Relaxed structures: Sc3O

In Sc3O, every O atom was replaced by C or N. Each began in the structure of Sc3O, and the atoms and the lattice relaxed within its symmetry.

Sc3O (R-3c), relaxed in LDA (CP2K):
{"group": "R-3c", "cell": {"a": 5.523, "c": 15.109}, "sites": [["O", "6b", 0, 0, 0], ["Sc", "18e", 0, 0.3491, 0.75]]}

Sc3C (R-3c), relaxed in LDA (CP2K):
{"group": "R-3c", "cell": {"a": 5.596, "c": 15.863}, "sites": [["C", "6b", 0, 0, 0], ["Sc", "18e", 0, 0.3453, 0.75]]}

Sc3N (R-3c), relaxed in LDA (CP2K):
{"group": "R-3c", "cell": {"a": 5.533, "c": 15.341}, "sites": [["N", "6b", 0, 0, 0], ["Sc", "18e", 0, 0.3526, 0.25]]}

Sc3C (R-3c), held on the lattice of Sc3O, relaxed in r2SCAN (our DFT code):
{"group": "R-3c", "cell": {"a": 5.641, "c": 15.478}, "sites": [["C", "6b", 0, 0, 0], ["Sc", "18e", 0, 0.3432, 0.75]]}

Sc3C (R-3c), held on the lattice of Sc3O, relaxed in PBEsol (our DFT code):
{"group": "R-3c", "cell": {"a": 5.579, "c": 15.289}, "sites": [["C", "6b", 0, 0, 0], ["Sc", "18e", 0, 0.3408, 0.75]]}

Sc3C (R-3c), held on the lattice of Sc3O, relaxed in LDA (CP2K):
{"group": "R-3c", "cell": {"a": 5.523, "c": 15.11}, "sites": [["C", "6b", 0, 0, 0], ["Sc", "18e", 0, 0.3398, 0.25]]}
